Relaxed structures: HfO2

The amount of N in HfO2 was varied, by putting it in place of one O atom (3-fold site) in cells of 24 and 12 atoms. In each cell the atoms and the lattice relaxed.

N substituting for O (3-fold site) in HfO2 (Pca21), 6.25% N, spin-polarized, relaxed in PBEsol (VASP):
24
Lattice="-0.0156 5.0227 5.0558 0.0305 -4.9989 5.0322 5.2263 -5.0348 -0.0041" pbc="T T T"
O 4.582 -5.388 1.915
O 3.851 -2.737 2.485
O 1.241 -2.301 2.478
Hf 5.073 -6.365 3.729
Hf 5.035 -1.348 3.749
Hf 2.446 -3.686 3.752
Hf 2.414 1.333 3.778
O 3.319 -5.385 4.41
O 0.69 -4.617 4.381
O 3.31 -0.353 4.473
O 0.688 0.356 4.458
O 4.034 -7.717 4.968
O 3.996 -2.717 5.005
O 1.408 -2.292 5
O 1.354 2.716 5.009
Hf 2.828 -6.408 6.243
Hf 0.195 -3.619 6.254
Hf 2.791 -1.334 6.271
Hf 0.168 1.361 6.277
O 4.544 -5.384 6.938
O 1.939 0.388 6.945
N 1.932 -4.669 6.962
O 3.833 -2.725 7.51
O 1.245 -2.253 7.521

N substituting for O (3-fold site) in HfO2 (Pca21), 12.5% N, spin-polarized, relaxed in PBEsol (VASP):
12
Lattice="-0.0475 5.0183 0.0243 0.0168 0.0245 5.0651 5.211 -0.0495 0.0174" pbc="T T T"
Hf 0.148 1.384 1.237
Hf 2.765 3.606 1.242
N 1.922 0.349 1.929
O 4.514 4.614 1.956
O 3.809 2.246 2.508
O 1.21 2.752 2.509
Hf 2.417 1.317 3.816
Hf 5.017 3.655 3.784
O 0.67 0.386 4.435
O 3.276 4.654 4.507
O 3.99 2.303 5.032
O 1.367 2.729 5.04
